Relaxed structures: TiPtSi

Biaxial strain was applied to TiPtSi in the (010) plane. Positive strain is tensile. Indices refer to the conventional cell of the ordered crystal (Pnma). The atoms and the rest of the lattice relaxed, so that the only stress is the imposed one.

TiPtSi (Pnma), -2% biaxial strain in the (010) plane, relaxed in PBEsol:
{"group": "Pnma", "cell": {"a": 6.176, "b": 3.854, "c": 7.179}, "sites": [["Pt", "4c", 0.1484, 0.25, 0.9376], ["Si", "4c", 0.2453, 0.75, 0.1226], ["Ti", "4c", 0.0268, 0.25, 0.3221]]}

TiPtSi (Pnma), -1% biaxial strain in the (010) plane, relaxed in PBEsol:
{"group": "Pnma", "cell": {"a": 6.239, "b": 3.816, "c": 7.252}, "sites": [["Pt", "4c", 0.1482, 0.25, 0.9367], ["Si", "4c", 0.2443, 0.75, 0.1235], ["Ti", "4c", 0.0273, 0.25, 0.3235]]}

TiPtSi (Pnma), +1% biaxial strain in the (010) plane, relaxed in PBEsol:
{"group": "Pnma", "cell": {"a": 6.365, "b": 3.743, "c": 7.399}, "sites": [["Pt", "4c", 0.1479, 0.25, 0.9344], ["Si", "4c", 0.2424, 0.75, 0.1248], ["Ti", "4c", 0.0281, 0.25, 0.3266]]}

TiPtSi (Pnma), +2% biaxial strain in the (010) plane, relaxed in PBEsol:
{"group": "Pnma", "cell": {"a": 6.428, "b": 3.705, "c": 7.472}, "sites": [["Pt", "4c", 0.148, 0.25, 0.9332], ["Si", "4c", 0.2413, 0.75, 0.1255], ["Ti", "4c", 0.0285, 0.25, 0.3284]]}

TiPtSi (Pnma), +2% biaxial strain in the (010) plane, other dimensions held, relaxed in PBEsol:
{"group": "Pnma", "cell": {"a": 6.428, "b": 3.78, "c": 7.472}, "sites": [["Pt", "4c", 0.1479, 0.25, 0.934], ["Si", "4c", 0.2414, 0.75, 0.1244], ["Ti", "4c", 0.0277, 0.25, 0.3267]]}
